Tetragonal MoPt4Ni3 from first principles

The starting structure is a calculated one from the Alexandria database (agm006066678).

We optimised the atoms and lattice with plane-wave r2SCAN in VASP, keeping the symmetry. For comparison we relaxed it with the machine-learned potential PET-OMat-S.

Computing times, on virtual CPUs of a shared Intel Xeon server
Method | k-points | One run
r2SCAN (VASP) | 10×10×10 | not given
r2SCAN (GPAW) | 10×10×10 | 26 min on 8 CPUs
PET-OMat-S | n/a | under 1 s on 1 CPU
One run is the wall time to compute the 8-atom cell from scratch, at fixed geometry with those k-points, plus any analysis of its bands, orbitals and charges, which differs between methods.

The properties listed below are for a state with no moment on Ni. The density of states is a broadened average over interpolated bands, and can be 20% or more from the value at the Fermi level itself. The k-mesh alone can make changes of about 3% in the density of states, so its trend here is hardly resolved.

The crystal is tetragonal (I4/mmm). Its primitive cell in POSCAR format:
MoPt4Ni3
1.0
0 -3.8381 0
-3.8381 0 0
1.9191 -1.9191 -7.3694
Ni Mo Pt
3 1 4
Direct
0.5 0.5 0
0.2524 0.7476 0.4951
0.7476 0.2524 0.5049
0 0 0
0.6263 0.8737 0.7475
0.3737 0.1263 0.2525
0.1263 0.3737 0.7475
0.8737 0.6263 0.2525

At 0 K, PET-OMat-S finds no imaginary vibration in a supercell of 32 atoms.

Property | r2SCAN | PET-OMat-S
Formation energy (eV/atom) | −0.158 | −0.173
Volume per atom (Å³) | 13.57 | 13.84
Bulk modulus (GPa) | n/a | 226
Density of states at E_F (states/eV per atom) | 1.28 | n/a

It has no band gap in r2SCAN, and the states at the Fermi level are mainly Ni d and Pt d.